Crystal record: Ca3Mg2NbO6 (C2)

This crystal was modelled from Mg5VO6 (C2/m) by replacing V by Nb, then replacing 60% of the Mg by Ca in an ordered pattern.

Method
Structure relaxed by r2SCAN in the program VASP. Also run on that structure: optB86b-vdW (VASP). Relaxed separately: PBEsol (Quantum ESPRESSO) and the machine-learned potential SevenNet-0.

Computing times, on virtual CPUs of a shared Intel Xeon server
Method | k-points | One run
r2SCAN (VASP) | 8×8×7 | not given
r2SCAN (GPAW) | 8×8×7 | 20 min on 8 CPUs
PBEsol (Quantum ESPRESSO) | 8×8×7 | not given
optB86b-vdW (VASP) | 8×8×7 | not given
OFR2 (VASP) | 8×8×7 | not given
SCAN (VASP) | 8×8×7 | not given
SevenNet-0 | n/a | under 1 s on 1 CPU
One run is the wall time to compute the 12-atom cell from scratch, at fixed geometry with those k-points, plus any analysis of its bands, orbitals and charges, which differs between methods.

The density of states is a broadened average over interpolated bands, and can be 20% or more from the value at the Fermi level itself.

Structure
The crystal is monoclinic (C2). Its primitive cell in fractional coordinates:
a, b, c = 5.672, 5.672, 5.466 Å; α, β, γ = 98.88°, 98.88°, 121.32°
O 0.2647 0.267 0.7371
O 0.733 0.7353 0.2629
O 0.1106 0.4564 0.2502
O 0.9504 0.603 0.7437
O 0.5436 0.8894 0.7498
O 0.397 0.0496 0.2563
Ca 0.9994 0.0006 0
Ca 0.6662 0.3338 0
Ca 0.8298 0.1702 0.5
Mg 0.3241 0.6759 0
Mg 0.1793 0.8207 0.5
Nb 0.5019 0.4981 0.5

Properties
Formation energy (eV/atom): r2SCAN gives −2.707, PBEsol gives −2.553, SevenNet-0 gives −2.462
Volume per atom (Å³): r2SCAN gives 11.88, PBEsol gives 11.58, SevenNet-0 gives 12.06
Bulk modulus (GPa): SevenNet-0 gives 119
Density of states within 0.4 eV of E_F (states/eV per atom): r2SCAN gives 0.39, PBEsol gives 0.47, optB86b-vdW gives 0.45

It has no band gap in r2SCAN, and the states at the Fermi level are mainly Nb d. The hybrid HSE06 in the program VASP has no result, as it failed a test of convergence. PBEsol+DMFT in the program w2dynamics has no result, as its moments came out too far above those with which the cell was relaxed.

Stability
At 0 K, SevenNet-0 finds no imaginary vibration at the zone centre.